Computed properties of AuLi4 (R-3m)

This crystal was derived from AuAg4 (R-3m; itself made from Ag by substitution) by replacing Ag by Li.

We optimised the atoms and lattice with plane-wave PBEsol in VASP, keeping the symmetry. For comparison we relaxed it with the machine-learned potential PET-OMAD-S.

Computing times, on virtual CPUs of a shared server
Method | k-points | One run
PBEsol (VASP) | 14×14×14 | 2.9 min on 1 CPU
SCAN (VASP) | 14×14×14 | 11 min on 4 CPUs
PET-OMAD-S | n/a | under 1 s on 1 CPU
One run is the wall time to compute the 5-atom cell from scratch, at fixed geometry with those k-points, plus any analysis of its bands, orbitals and charges, which differs between methods.

A machine-learned potential finds that this structure, once disturbed, distorts and gains at least 119 meV per atom. The density of states is a broadened average over interpolated bands, and can be 20% or more from the value at the Fermi level itself.

The crystal is trigonal (R-3m). Its primitive cell in JSON:
{"lattice_angstrom": [[-2.9192, 0.0, 0.0], [1.4596, -2.5281, 0.0], [1.4596, 0.8427, 11.8205]], "species": ["Li", "Li", "Li", "Li", "Au"], "fractional": [[0.2151, 0.6075, 0.8226], [0.4045, 0.2022, 0.6067], [0.5955, 0.7978, 0.3933], [0.7849, 0.3925, 0.1774], [0.0, 0.0, 0.0]]}

At 0 K, local-orbital PBE in the program CP2K finds no imaginary vibration at the zone centre, though PET-OMAD-S finds almost no stiffness against one strain.

Property | Method and value
Formation energy (eV/atom) | PBEsol gives −0.152, PET-OMAD-S gives −0.150
Volume per atom (Å³) | PBEsol gives 17.45, PET-OMAD-S gives 17.55
Density of states at E_F (states/eV per atom) | PBEsol gives 0.39
Highest phonon at Γ (cm⁻¹) | PET-OMAD-S gives 361

It has no band gap in PBEsol.